Hexagonal Cu3V2Sb4 from first principles

The starting structure is Materials Project mp-1188322.

VASP relaxed the atoms and the lattice in PBE, with PBE PAW potentials (V_pv, Cu, Sb), a 520 eV cutoff, Gaussian smearing of 0.1 eV and 4×4×5 k-points along the computed cell's own vectors. The spins are collinear and spin–orbit coupling is left out, so no moment has an orbital part. An atom's moment is the part within a sphere round it, so the atoms' moments needn't add up to the cell's. In a test, a search of spin orders like the one below ended with antiparallel spins for three in four known antiferromagnets, and with parallel ones for seven in eight ferromagnets.

Computing times, on virtual CPUs of a shared Intel Xeon server
Method | k-points | Work | Runs | Total CPU time
PBE (VASP) | 4×4×5 | 1 cell of 18 atoms, relaxed | 4 | 90 min
A total includes any relaxation, mostly from another method's geometry, and further runs for band edges, spin states, other properties or references, whose cells and meshes can differ.

The PBE formation energy is against the pure elements, each relaxed by the same method, and has no fitted corrections. In a test on known compounds, such values lay typically 0.05 eV per atom from measured enthalpies, and over 0.18 in one case of ten. It doesn't show whether the crystal is stable against other compounds.

Net spin moment of the 18-atom cell: PBE gives 0.00 μB
Formation energy: PBE gives −0.071 eV/atom
Volume: PBE gives 18.78 Å³ per atom

In PBE the state given has no atom with a moment of 0.1 μB or more, and no gap or one of under 0.1 eV. Its spins started with sizes of 2.5 μB on V. The crystal was first relaxed from a start with parallel spins, and two other patterns of signs were then tried at that geometry. The first state is the one given. The nearest other had antiparallel spins that cancel, and lay within 1 meV per atom of V of it, above or below. So small a difference leaves the true order open. The relaxation kept the symmetry of the atoms and their starting spins. Any distortions of under 0.02 Å were then averaged out.

The crystal is hexagonal (P63/mmc). Its 18-atom cell in JSON:
{"lattice_angstrom": [[8.5823, 0.0, 0.0], [-4.2912, 7.4325, 0.0], [0.0, 0.0, 5.2999]], "species": ["V", "V", "V", "V", "Cu", "Cu", "Cu", "Cu", "Cu", "Cu", "Sb", "Sb", "Sb", "Sb", "Sb", "Sb", "Sb", "Sb"], "fractional": [[0.3333, 0.6667, 0.25], [0.6667, 0.3333, 0.75], [0.0, 0.0, 0.5], [0.0, 0.0, 0.0], [0.5, 0.5, 0.5], [0.5, 0.0, 0.5], [0.0, 0.5, 0.5], [0.5, 0.5, 0.0], [0.5, 0.0, 0.0], [0.0, 0.5, 0.0], [0.1559, 0.8441, 0.25], [0.1559, 0.3118, 0.25], [0.6882, 0.8441, 0.25], [0.8441, 0.1559, 0.75], [0.8441, 0.6882, 0.75], [0.3118, 0.1559, 0.75], [0.3333, 0.6667, 0.75], [0.6667, 0.3333, 0.25]]}

Spin moments in μB, in the same order of atoms:
PBE: 0.00 0.00 0.00 0.00 0.00 0.00 0.00 0.00 0.00 0.00 0.00 0.00 0.00 0.00 0.00 0.00 0.00 0.00